Relaxed structures: ZnSiO3

In ZnSiO3, one Zn atom in 8 was replaced by Mg, Ga or Sb. All runs used one cell of 40 atoms, in which the atoms and the lattice relaxed.

ZnSiO3 (Pnc2), relaxed in PBEsol:
{"group": "Pnc2", "cell": {"a": 4.967, "b": 7.218, "c": 4.843}, "sites": [["O", "2a", 0, 0, 0.1019], ["O", "2b", 0.5, 0, 0.9735], ["O", "4c", 0.182, 0.185, 0.5746], ["O", "4c", 0.3648, 0.6325, 0.8804], ["Si", "4c", 0.2912, 0.1024, 0.2486], ["Zn", "4c", 0.2064, 0.6297, 0.2587]]}

Mg substituting for Zn in ZnSiO3 (Pnc2), 1 in 8, relaxed in PBEsol:
40
Lattice="-4.9585 -0.0126 -4.8363 4.9774 -0.003 -4.8557 -0.007 -7.2014 -0.0117" pbc="T T T"
O 0.012 -7.215 -9.205
Zn -1.006 -4.548 -8.44
Zn 1.043 -2.683 -8.449
O -1.801 -6.257 -7.854
O 1.834 -0.97 -7.854
O 0.919 -5.889 -6.919
O -0.888 -1.348 -6.897
O 0.002 -3.622 -6.776
Si -3.516 -4.35 -6.068
Si 1.454 -4.35 -6.075
Si -1.44 -2.886 -6.063
Si 3.528 -2.874 -6.071
Zn -1.027 -6.276 -6.02
Zn 1.036 -0.934 -6.03
O -1.822 -4.576 -5.417
O 3.163 -4.564 -5.432
O -3.146 -2.656 -5.429
O 1.822 -2.649 -5.437
O -2.475 -0.024 -4.974
O 2.492 -0.005 -4.976
O -4.066 -4.944 -4.49
O 0.893 -4.941 -4.503
O -0.895 -2.327 -4.459
O 4.073 -2.276 -4.489
O 0.008 -0.025 -4.357
Si 1.448 -6.465 -3.66
Si -3.512 -6.469 -3.646
Mg -1.012 -4.481 -3.594
Zn 1.065 -2.644 -3.606
Si -1.442 -0.741 -3.635
Si 3.535 -0.734 -3.643
O -1.805 -6.235 -3.035
O 1.826 -0.947 -2.999
O 2.482 -3.603 -2.565
O -2.492 -3.621 -2.547
O 0.892 -5.868 -2.087
O -0.901 -1.328 -2.055
O -0.01 -3.607 -1.941
Zn -1.046 -6.279 -1.189
Zn 1.019 -0.93 -1.173

Mg substituting for Zn in ZnSiO3 (Pnc2), 1 in 8, relaxed in r2SCAN:
40
Lattice="-4.9556 -0.011 -4.8349 4.9705 -0.0042 -4.8501 -0.005 -7.1852 -0.0114" pbc="T T T"
O 0.017 -0.015 -9.175
Zn -1.011 -4.533 -8.438
Zn 1.042 -2.678 -8.443
O -1.805 -6.242 -7.851
O 1.835 -0.966 -7.848
O 0.92 -5.873 -6.918
O -0.891 -1.347 -6.898
O 0.001 -3.614 -6.761
Si -3.514 -4.337 -6.063
Si 1.451 -4.337 -6.068
Si -1.441 -2.883 -6.058
Si 3.522 -2.871 -6.065
Zn -1.029 -6.264 -6.017
Zn 1.036 -0.927 -6.025
O -1.825 -4.565 -5.415
O 3.151 -4.555 -5.429
O -3.143 -2.649 -5.429
O 1.823 -2.642 -5.435
O 2.484 -7.19 -4.979
O -2.472 -0.023 -4.966
O -4.061 -4.934 -4.493
O 0.891 -4.93 -4.501
O -0.899 -2.319 -4.462
O 4.065 -2.27 -4.491
O 0.008 -0.026 -4.342
Si 1.447 -6.455 -3.654
Si -3.507 -6.456 -3.643
Mg -1.021 -4.464 -3.596
Zn 1.065 -2.647 -3.604
Si -1.441 -0.734 -3.632
Si 3.53 -0.73 -3.638
O -1.804 -6.216 -3.037
O 1.828 -0.949 -2.999
O 2.48 -3.597 -2.556
O -2.49 -3.611 -2.544
O 0.897 -5.857 -2.086
O -0.902 -1.327 -2.059
O -0.011 -3.602 -1.932
Zn -1.046 -6.266 -1.191
Zn 1.023 -0.923 -1.173

Ga substituting for Zn in ZnSiO3 (Pnc2), 1 in 8, relaxed in PBEsol:
40
Lattice="-5.0007 0.0018 -4.8761 4.993 -0.0173 -4.8683 0.014 -7.2208 -0.0116" pbc="T T T"
O -0.013 -0.025 -9.254
Zn -1.051 -4.555 -8.499
Zn 1.01 -2.673 -8.485
O -1.82 -6.283 -7.908
O 1.818 -0.961 -7.89
O 0.908 -5.91 -6.969
O -0.916 -1.339 -6.955
O 0.006 -3.624 -6.81
Zn -1.025 -6.31 -6.077
Si 1.469 -4.382 -6.112
Si -3.548 -4.347 -6.091
Si -1.451 -2.859 -6.112
Si 3.552 -2.875 -6.067
Zn 1.041 -0.946 -6.043
O 3.198 -4.581 -5.479
O 1.836 -2.68 -5.477
O -1.812 -4.581 -5.449
O -3.152 -2.657 -5.442
O -2.495 -7.212 -5.009
O 2.503 -0.033 -4.996
O 0.999 -5.009 -4.551
O -4.073 -4.954 -4.512
O 4.071 -2.288 -4.486
O -0.926 -2.243 -4.534
O 0.003 -7.217 -4.373
Si -3.559 -6.489 -3.688
Si 1.469 -6.499 -3.674
Si 3.531 -0.755 -3.662
Si -1.461 -0.736 -3.67
Ga -1.065 -4.52 -3.626
Zn 1.015 -2.716 -3.627
O -1.826 -6.231 -3.039
O 1.812 -0.98 -3.025
O -2.482 -3.612 -2.591
O 2.504 -3.622 -2.545
O 0.918 -5.875 -2.09
O -0.924 -1.326 -2.078
O 0.021 -3.57 -1.853
Zn -1.012 -6.298 -1.184
Zn 1.049 -0.952 -1.187

Ga substituting for Zn in ZnSiO3 (Pnc2), 1 in 8, relaxed in r2SCAN:
40
Lattice="-5.0022 0.0031 -4.8776 4.9897 -0.0216 -4.8647 0.0181 -7.1983 -0.0139" pbc="T T T"
O -0.019 -0.029 -9.242
Zn -1.065 -4.537 -8.502
Zn 1.009 -2.674 -8.483
O -1.826 -6.267 -7.912
O 1.817 -0.963 -7.89
O 0.906 -5.895 -6.976
O -0.925 -1.337 -6.963
O 0.007 -3.613 -6.794
Zn -1.027 -6.294 -6.083
Si 1.473 -4.371 -6.109
Si -3.547 -4.326 -6.087
Si 3.555 -2.873 -6.059
Si -1.452 -2.849 -6.111
Zn 1.046 -0.945 -6.04
O 3.205 -4.573 -5.486
O 1.842 -2.68 -5.475
O -1.815 -4.567 -5.45
O -3.14 -2.643 -5.439
O -2.495 -7.185 -5.008
O 2.505 -0.042 -4.992
O 1.031 -5.012 -4.568
O -0.931 -2.214 -4.551
O -4.067 -4.938 -4.517
O 4.066 -2.284 -4.484
O 0.002 -7.187 -4.362
Si -3.559 -6.473 -3.69
Si 1.471 -6.483 -3.676
Si 3.525 -0.756 -3.661
Si -1.463 -0.729 -3.673
Ga -1.087 -4.505 -3.633
Zn 0.994 -2.735 -3.624
O -1.833 -6.207 -3.044
O 1.808 -0.986 -3.032
O -2.481 -3.602 -2.589
O 2.504 -3.612 -2.536
O 0.924 -5.853 -2.095
O -0.93 -1.321 -2.085
O 0.034 -3.542 -1.814
Zn -1.007 -6.286 -1.193
Zn 1.058 -0.947 -1.193
